Computed properties of Ti3WAl8 (Amm2)

The starting structure is that of TiAl2 (Cmmm), with 1/4 of the Ti replaced by W in one ordered arrangement.

Our DFT code relaxed the cell in r2SCAN, with our DFT code's soft PAW datasets, plane waves to 500 eV, Gaussian smearing of 0.1 eV. That geometry also served for PBE (VASP). A copy was also relaxed with PBEsol (our DFT code) and the machine-learned potential SevenNet-0.

Computing times, on virtual CPUs of a shared Intel Xeon (Granite Rapids) server
Method | k-points | One run
r2SCAN (our DFT code) | 4×8×8 | 2.8 min on 1 CPU
r2SCAN (VASP) | 4×8×8 | not given
PBEsol (our DFT code) | 4×8×8 | 2.1 min on 1 CPU
PBE (VASP) | 4×8×8 | not given
SCAN (VASP) | 4×8×8 | not given
SevenNet-0 | n/a | under 1 s on 1 CPU
One run is the wall time to compute the 12-atom cell from scratch, at fixed geometry with those k-points, plus any analysis of its bands, orbitals and charges, which differs between methods.

The density of states is a broadened average over interpolated bands, and can be 20% or more from the value at the Fermi level itself.

The crystal is orthorhombic (Amm2). Its primitive cell in extended XYZ format, in Å:
12
Lattice="7.9037 0 0 0 1.9457 6.0332 0 -1.9457 6.0332" pbc="T T T"
Al 0 0 6.037
Al 5.925 0 0.003
Al 5.909 0 3.945
Al 5.915 0 8.129
Al 3.952 0 6.039
Al 1.978 0 0.003
Al 1.994 0 3.945
Al 1.988 0 8.129
Ti 0 0 1.888
Ti 0 0 10.173
Ti 3.952 0 10.197
W 3.952 0 1.843

At 0 K, SevenNet-0 finds no imaginary vibration in a supercell of 48 atoms.

Property | Method and value
Formation energy (eV/atom) | r2SCAN gives −0.362, PBEsol gives −0.328, SevenNet-0 gives −0.406
Volume per atom (Å³) | r2SCAN gives 15.46, PBEsol gives 15.34, SevenNet-0 gives 15.76
Bulk modulus (GPa) | SevenNet-0 gives 105
Density of states within 0.4 eV of E_F (states/eV per atom) | r2SCAN gives 0.47, PBEsol gives 0.53, PBE gives 0.53

It has no band gap in r2SCAN.